Relaxed structures: PdSe2

The amount of Bi in PdSe2 was varied, by putting it in place of one Se atom in cells of 24 and 12 atoms. In each cell the atoms and the lattice relaxed.

Bi substituting for Se in PdSe2 (Pa-3), 6.25% Bi, relaxed in rVV10:
24
Lattice="-0.0443 6.3486 6.3469 0.0003 -6.3931 6.3926 6.349 -0.0446 6.347" pbc="T T T"
Se 0.709 0.697 2.48
Pd -0.021 3.176 3.175
Pd 3.133 -0.039 3.267
Se 0.676 2.417 5.642
Se 0.727 -3.932 5.659
Se 2.511 -0.686 5.707
Pd 3.158 -3.126 6.328
Pd 6.331 -0.034 6.349
Pd 0.071 -0.064 6.353
Pd 3.154 3.134 6.358
Se 3.924 0.727 7.119
Se 2.447 -2.521 8.809
Se 0.682 0.677 8.84
Se 2.419 3.879 8.808
Pd 3.164 -0.043 9.526
Se 3.874 -3.945 10.27
Se 5.614 -0.778 10.27
Se 3.85 2.436 10.251
Se 2.295 -0.902 11.882
Se 5.633 -2.533 13.437
Se 5.601 3.834 13.416
Bi 3.881 0.684 13.468
Pd 6.3 3.102 15.885
Se 5.57 -0.795 16.611

Bi substituting for Se in PdSe2 (Pa-3), 12.5% Bi, relaxed in rVV10:
{"group": "R3", "cell": {"a": 9.136, "c": 10.922}, "sites": [["Bi", "3a", 0, 0, 0.1256], ["Pd", "3a", 0, 0, 0.4989], ["Pd", "9b", 0.0104, 0.5049, 0.5012], ["Se", "3a", 0, 0, 0.8766], ["Se", "9b", 0.019, 0.2617, 0.3714], ["Se", "9b", 0.0893, 0.682, 0.2938]]}
